Crystal record: IrCr2AsO8 (Cmmm)

This crystal was modelled from IrCr2BiO8 (Cmmm) by replacing Bi by As.

Structure relaxed by r2SCAN in the program VASP. Relaxed separately: PBEsol (VASP) and the machine-learned potential MACE-MPA-0.

Computing times, on virtual CPUs of a shared Intel Xeon server
Method | k-points | One run
r2SCAN (VASP) | 7×7×5 | not given
r2SCAN (GPAW) | 7×7×5 | 6.5 min on 8 CPUs
PBEsol (VASP) | 7×7×5 | not given
MVS (VASP) | 7×7×5 | not given
HSE06 (VASP) | 4×4×3 | not given
MACE-MPA-0 | n/a | under 1 s on 1 CPU
One run is the wall time to compute the 12-atom cell from scratch, at fixed geometry with those k-points, plus any analysis of its bands, orbitals and charges, which differs between methods.

r2SCAN tends to overstate a metal's moments. r2SCAN often misses the gap of magnetic compounds like this one. The density of states is a broadened average over interpolated bands, and can be 20% or more from the value at the Fermi level itself. The spins were started parallel, and another order may lie lower.

The crystal is orthorhombic (Cmmm). Its primitive cell in fractional coordinates:
a, b, c = 4.46, 4.46, 5.958 Å; α, β, γ = 90°, 90°, 90.85°
O 0.2942 0.2942 0
O 0.7058 0.7058 0
O 0.3077 0.3077 0.5
O 0.6923 0.6923 0.5
O 0.8095 0.1905 0.2357
O 0.1905 0.8095 0.7643
O 0.1905 0.8095 0.2357
O 0.8095 0.1905 0.7643
Cr 0.5 0.5 0.2469
Cr 0.5 0.5 0.7531
Ir 0 0 0.5
As 0 0 0

Property | Method and value
Formation energy (eV/atom) | PBEsol gives −1.552
Spin moment per atom (μB) | PBEsol gives 0.33
Volume per atom (Å³) | PBEsol gives 9.74, MACE-MPA-0 gives 10.40
Bulk modulus (GPa) | MACE-MPA-0 gives 209
Density of states within 0.4 eV of E_F (states/eV per atom) | PBEsol gives 0.27

At 0 K, MACE-MPA-0 finds no imaginary vibration in a supercell of 48 atoms.